Crystal record: NbMoRuPt (F-43m)

This crystal was built from NbMoRuAl (F-43m; itself made from NbRu2Al by substitution) by replacing Al by Pt.

How was it computed?
PBEsol: plane-wave DFT (our DFT code), gave the structure
PET-OMat-S: machine-learned potential, relaxed for itself

Computing times, on virtual CPUs of a shared Intel Xeon (Granite Rapids) server
Method | k-points | One run
PBEsol (our DFT code) | 10×10×10 | 31 s on 1 CPU
r2SCAN+rVV10 (VASP) | 10×10×10 | not given
PET-OMat-S | n/a | under 1 s on 1 CPU
One run is the wall time to compute the 4-atom cell from scratch, at fixed geometry with those k-points, plus any analysis of its bands, orbitals and charges, which differs between methods.

A machine-learned potential finds that this structure, once disturbed, distorts and gains at least 243 meV per atom. The density of states is a broadened average over interpolated bands, and can be 20% or more from the value at the Fermi level itself. The Fermi velocity is from interpolated bands, which at times puts it 10 to 20% too low.

What does the calculation predict?
Property | PBEsol | PET-OMat-S
Formation energy (eV/atom) | −0.002 | 0.016
Volume per atom (Å³) | 15.29 | 15.87
Density of states at E_F (states/eV per atom) | 1.09 | n/a
Highest phonon at Γ (cm⁻¹) | 169 | 165
Mean Fermi velocity (10⁵ m/s) | 3.2 | n/a

It has no band gap in PBEsol, and the states at the Fermi level are mainly Mo d, Ru d and Nb d.

What is known of its stability?
At 0 K, PBEsol finds it unstable against strain.

Where are the atoms?
The crystal is cubic (F-43m). Its primitive cell in extended XYZ format, in Å:
4
Lattice="0 3.1268 3.1268 3.1268 0 3.1268 3.1268 3.1268 0" pbc="T T T"
Pt 0 0 0
Nb 3.127 3.127 3.127
Mo 1.563 1.563 1.563
Ru 4.69 4.69 4.69